Relaxed structures: Sb2Te3

Biaxial strain was applied to a sheet of Sb2Te3 in its plane. Positive strain is tensile. Only the atoms relaxed in the strained cells.

A sheet of Sb2Te3, -3% biaxial strain in its plane, relaxed in PBEsol (VASP):
5
Lattice="4.1087 0 0 -2.0544 3.5582 0 0 0 20.3512" pbc="T T F"
Te 2.054 1.186 6.392
Sb 0 2.372 8.151
Te 0 0 10.176
Sb 2.054 1.186 12.201
Te 0 2.372 13.96

A sheet of Sb2Te3, -1.5% biaxial strain in its plane, relaxed in PBEsol (VASP):
5
Lattice="4.1722 0 0 -2.0861 3.6133 0 0 0 20.3512" pbc="T T F"
Te 2.086 1.204 6.447
Sb 0 2.409 8.179
Te 0 0 10.176
Sb 2.086 1.204 12.172
Te 0 2.409 13.904

A sheet of Sb2Te3, +1.5% biaxial strain in its plane, relaxed in PBEsol (VASP):
5
Lattice="4.2993 0 0 -2.1497 3.7233 0 0 0 20.3512" pbc="T T F"
Te 2.15 1.241 6.559
Sb 0 2.482 8.236
Te 0 0 10.176
Sb 2.15 1.241 12.115
Te 0 2.482 13.792

A sheet of Sb2Te3, +3% biaxial strain in its plane, relaxed in PBEsol (VASP):
5
Lattice="4.3629 0 0 -2.1814 3.7783 0 0 0 20.3512" pbc="T T F"
Te 2.181 1.259 6.615
Sb 0 2.519 8.265
Te 0 0 10.176
Sb 2.181 1.259 12.086
Te 0 2.519 13.736
